Tm12Fe3In2 (I4/mmm)

The starting structure is Materials Project mp-1208192.

Method
VASP relaxed the atoms and the lattice in PBE, with PBE PAW potentials (Fe_pv, In_d, Tm_3), a 520 eV cutoff, Gaussian smearing of 0.1 eV and 4×4×4 k-points along the computed cell's own vectors. The spins are collinear and spin–orbit coupling is left out, so no moment has an orbital part. An atom's moment is the part within a sphere round it, so the atoms' moments needn't add up to the cell's. In a test, a search of spin orders like the one below ended with antiparallel spins for three in four known antiferromagnets, and with parallel ones for seven in eight ferromagnets.

Computing times, on virtual CPUs of a shared server
Method | k-points | Work | Runs | Total CPU time
PBE (VASP) | 4×4×4 | 1 cell of 17 atoms, relaxed | 5 | 5 h
A total includes any relaxation, mostly from another method's geometry, and further runs for band edges, spin states, other properties or references, whose cells and meshes can differ.

The 4f electrons of Tm are frozen in the core, as in Tm³⁺, so no computed moment includes theirs. By Hund's rules the free ion has 7 μB, from spin and orbit together, and a crystal's field can lower that. The PBE formation energy is against the pure elements, each relaxed by the same method, and has no fitted corrections. In a test on known compounds, such values lay typically 0.05 eV per atom from measured enthalpies, and over 0.18 in one case of ten. It doesn't show whether the crystal is stable against other compounds.

Structure
The crystal is tetragonal, I4/mmm (No. 139), with a = 9.622 Å, c = 9.291 Å. These and the sites are of the conventional cell, and the computed one has 17 atoms.

Element | Site | Position | Spin moment in PBE, without the 4f electrons of Tm (μB)
Fe | 4e | 0, 0, 0.3842 | 0.45
Fe | 2a | 0, 0, 0 | 0.02
In | 4c | 0, 1/2, 0 | 0.00
Tm | 16n | 0, 0.2365, 0.1910 | −0.04
Tm | 8h | 0.3076, 0.3076, 0 | −0.07

Results
Property | Method and value
Net spin moment of the 17-atom cell, without the 4f electrons of Tm | PBE gives 0.25 μB
Formation energy | PBE gives −0.191 eV/atom
Volume | PBE gives 25.30 Å³ per atom

In PBE the state given has parallel spins, and no gap or one of under 0.1 eV. Its spins started with sizes of 3 μB on Fe. The crystal was first relaxed from a start with parallel spins, and one other pattern of signs was then tried at that geometry. The first state is the one given. The other had no atom with a moment of 0.1 μB or more, with a net moment of 0.00 μB for this cell, and lay 2 meV per atom of Fe above it. So small a difference leaves the true order open. The relaxation kept the symmetry of the atoms and their starting spins. Any distortions of under 0.02 Å were then averaged out.